Trigonal SrCaBiSbO6 from first principles

This crystal was derived from Ca2BiSbO6 (R3) by replacing 50% of the Ca by Sr in an ordered pattern.

How was it computed?
Structure relaxed by r2SCAN in our DFT code. Also run on that structure: G0W0@PBEsol (VASP). Relaxed separately: PBEsol (our DFT code).

Computing times, on virtual CPUs of a shared AMD EPYC server
Method | k-points | One run
r2SCAN (our DFT code) | 6×6×6 | 67 s on 1 CPU
PBEsol (our DFT code) | 6×6×6 | 36 s on 1 CPU
r2SCAN+D4 (our DFT code) | 6×6×6 | 38 s on 1 CPU
HSE06 (our DFT code) | 3×3×3 | 32 s on 1 CPU
DD-RSH-CAM (VASP) | 3×3×3 | not given
G0W0@PBEsol (VASP) | 4×4×4 | not given
QSGW (VASP) | 2×2×2 | not given
G0W0+BSE (VASP) | 6×6×6 | not given
One run is the wall time to compute the 10-atom cell from scratch, at fixed geometry with those k-points, plus any analysis of its bands, orbitals and charges, which differs between methods. One run of DD-RSH-CAM (VASP) leaves out the run for its permittivity. The time of a method with +BSE in its name includes its semilocal bands and screening, but not the run whose gap it borrows.

The G0W0@PBEsol gap is rough, as its basis and k-mesh aren't fully converged. Spin-orbit coupling is left out of the properties listed below, though the crystal holds Bi and Sb.

Where are the atoms?
The crystal is trigonal (R3). Its primitive cell in extended XYZ format, in Å:
10
Lattice="2.971 1.7153 4.7218 -2.971 1.7153 4.7218 0 -3.4306 4.7218" pbc="T T T"
O 2.318 0.198 7.719
O -0.988 -2.107 7.719
O -1.33 1.909 7.719
O 1.025 -1.208 5.341
O -1.558 -0.283 5.341
O 0.534 1.491 5.341
Sr 0 0 0.658
Ca 0 0 7.29
Sb 0 0 4.106
Bi 0 0 11.185

What does the calculation predict?
Band gap (eV): r2SCAN gives 2.92, G0W0@PBEsol gives 3.69, PBEsol gives 2.39
Formation energy (eV/atom): r2SCAN gives −2.217, PBEsol gives −2.102
Volume per atom (Å³): r2SCAN gives 14.44, PBEsol gives 14.38
Mean static permittivity: r2SCAN gives 27.6, PBEsol gives 27.8
Bulk modulus (GPa): PBEsol gives 124
Harmonic-mean electron mass (m_e): r2SCAN gives 0.539, PBEsol gives 0.552

In r2SCAN the gap is indirect; the valence edge is mainly O p; the conduction edge is mainly Bi p, Sb s and O p. QSGW tends to overestimate gaps. The self-consistent QSGW in the program VASP gives a band gap of 4.65 eV. Excitons were added by the Bethe-Salpeter equation (G0W0+BSE, in VASP), on r2SCAN bands moved rigidly to the gap of G0W0@PBEsol. In tests, such excitons' binding energies lay 10 to 90% above those of published calculations. The ions are held still. In a polar crystal their screening weakens the real binding, at times severalfold if it is well under 1 eV. The equation's k-mesh and limited bands can put its refractive index 5% off, or 10% near the absorption edge. Too narrow a borrowed gap puts the excitons too low by as much, and an index too high. In G0W0+BSE, the lowest direct exciton's binding energy is 0.46 eV, the lowest bright exciton's energy is 3.73 eV and the mean refractive index at 589 nm is 2.26. The binding energy counts from the smallest direct gap, and that exciton is bright.

What is known of its stability?
At 0 K, r2SCAN finds no imaginary vibration at the zone centre.